Relaxed structures: InGaAl6N8

A uniaxial stress strained InGaAl6N8 along [010]. Positive strain is tensile. Indices refer to the conventional cell of the ordered crystal (Pm). The atoms and the rest of the lattice relaxed, so that the only stress is the imposed one.

InGaAl6N8 (Pm), -2.4% uniaxial strain along [010], relaxed in PBEsol (VASP):
{"group": "Pm", "cell": {"a": 5.539, "b": 3.089, "c": 10.295, "beta": 90.11}, "sites": [["Al", "1a", 0.6701, 0, 0.0034], ["Al", "1a", 0.6707, 0, 0.4969], ["Al", "1b", 0.1614, 0.5, 0.0085], ["Al", "1b", 0.1618, 0.5, 0.4933], ["Al", "1b", 0.8325, 0.5, 0.2511], ["Al", "1b", 0.8348, 0.5, 0.7483], ["Ga", "1a", 0.3371, 0, 0.2512], ["In", "1a", 0.3351, 0, 0.7529], ["N", "1a", 0.3358, 0, 0.9599], ["N", "1a", 0.3391, 0, 0.4419], ["N", "1a", 0.6726, 0, 0.1884], ["N", "1a", 0.6884, 0, 0.6824], ["N", "1b", 0.1352, 0.5, 0.6738], ["N", "1b", 0.1554, 0.5, 0.1919], ["N", "1b", 0.8336, 0.5, 0.4346], ["N", "1b", 0.8366, 0.5, 0.938]]}

InGaAl6N8 (Pm), -1.2% uniaxial strain along [010], relaxed in PBEsol (VASP):
{"group": "Pm", "cell": {"a": 5.519, "b": 3.127, "c": 10.273, "beta": 90.1}, "sites": [["Al", "1a", 0.6705, 0, 0.0031], ["Al", "1a", 0.6711, 0, 0.4967], ["Al", "1b", 0.1619, 0.5, 0.0083], ["Al", "1b", 0.1621, 0.5, 0.493], ["Al", "1b", 0.8321, 0.5, 0.2509], ["Al", "1b", 0.8342, 0.5, 0.748], ["Ga", "1a", 0.3366, 0, 0.2509], ["In", "1a", 0.334, 0, 0.7524], ["N", "1a", 0.3344, 0, 0.9601], ["N", "1a", 0.3378, 0, 0.4422], ["N", "1a", 0.6742, 0, 0.1887], ["N", "1a", 0.6901, 0, 0.6828], ["N", "1b", 0.1367, 0.5, 0.6741], ["N", "1b", 0.1569, 0.5, 0.1922], ["N", "1b", 0.8322, 0.5, 0.4348], ["N", "1b", 0.8354, 0.5, 0.9382]]}

InGaAl6N8 (Pm), +1.2% uniaxial strain along [010], relaxed in PBEsol (VASP):
{"group": "Pm", "cell": {"a": 5.477, "b": 3.203, "c": 10.226, "beta": 90.07}, "sites": [["Al", "1a", 0.6712, 0, 0.0026], ["Al", "1a", 0.6718, 0, 0.4963], ["Al", "1b", 0.1628, 0.5, 0.4924], ["Al", "1b", 0.1629, 0.5, 0.0078], ["Al", "1b", 0.8313, 0.5, 0.2504], ["Al", "1b", 0.8332, 0.5, 0.7476], ["Ga", "1a", 0.3357, 0, 0.2503], ["In", "1a", 0.332, 0, 0.7513], ["N", "1a", 0.3316, 0, 0.9606], ["N", "1a", 0.3349, 0, 0.4427], ["N", "1a", 0.6774, 0, 0.1893], ["N", "1a", 0.6936, 0, 0.6835], ["N", "1b", 0.1399, 0.5, 0.6747], ["N", "1b", 0.1599, 0.5, 0.1928], ["N", "1b", 0.8292, 0.5, 0.4354], ["N", "1b", 0.8328, 0.5, 0.9387]]}

InGaAl6N8 (Pm), +2.4% uniaxial strain along [010], relaxed in PBEsol (VASP):
{"group": "Pm", "cell": {"a": 5.456, "b": 3.241, "c": 10.202, "beta": 90.06}, "sites": [["Al", "1a", 0.6715, 0, 0.0023], ["Al", "1a", 0.6721, 0, 0.4961], ["Al", "1b", 0.1631, 0.5, 0.4921], ["Al", "1b", 0.1633, 0.5, 0.0076], ["Al", "1b", 0.831, 0.5, 0.2501], ["Al", "1b", 0.8327, 0.5, 0.7473], ["Ga", "1a", 0.3352, 0, 0.25], ["In", "1a", 0.3309, 0, 0.7508], ["N", "1a", 0.3301, 0, 0.9608], ["N", "1a", 0.3334, 0, 0.4429], ["N", "1a", 0.6791, 0, 0.1896], ["N", "1a", 0.6954, 0, 0.6839], ["N", "1b", 0.1415, 0.5, 0.675], ["N", "1b", 0.1615, 0.5, 0.1931], ["N", "1b", 0.8276, 0.5, 0.4357], ["N", "1b", 0.8315, 0.5, 0.9389]]}

InGaAl6N8 (Pm), +2.4% uniaxial strain along [010], other dimensions held, relaxed in PBEsol (VASP):
{"group": "Pm", "cell": {"a": 5.498, "b": 3.241, "c": 10.25, "beta": 90.09}, "sites": [["Al", "1a", 0.6711, 0, 0.0025], ["Al", "1a", 0.6719, 0, 0.4962], ["Al", "1b", 0.1628, 0.5, 0.4924], ["Al", "1b", 0.1632, 0.5, 0.0076], ["Al", "1b", 0.8313, 0.5, 0.2502], ["Al", "1b", 0.8332, 0.5, 0.7474], ["Ga", "1a", 0.3353, 0, 0.2501], ["In", "1a", 0.3316, 0, 0.7507], ["N", "1a", 0.3309, 0, 0.9605], ["N", "1a", 0.3341, 0, 0.4429], ["N", "1a", 0.6781, 0, 0.1896], ["N", "1a", 0.6945, 0, 0.6838], ["N", "1b", 0.1408, 0.5, 0.6751], ["N", "1b", 0.1606, 0.5, 0.1929], ["N", "1b", 0.8285, 0.5, 0.4356], ["N", "1b", 0.8321, 0.5, 0.939]]}
